Relaxed structures: CdFe2O4

In CdFe2O4, every Cd atom was replaced by Mg, Ca or Zn. Each began in the structure of CdFe2O4, and the atoms and the lattice relaxed within its symmetry.

ZnFe2O4 (I41/amd), held on the lattice of CdFe2O4, spin-polarized, relaxed in PBEsol (VASP):
{"group": "I4_1/amd", "origin": 2, "cell": {"a": 6.02, "c": 8.943}, "sites": [["Fe", "8c", 0, 0, 0], ["O", "16h", 0, 0.0241, 0.7622], ["Zn", "4b", 0, 0.25, 0.375]]}
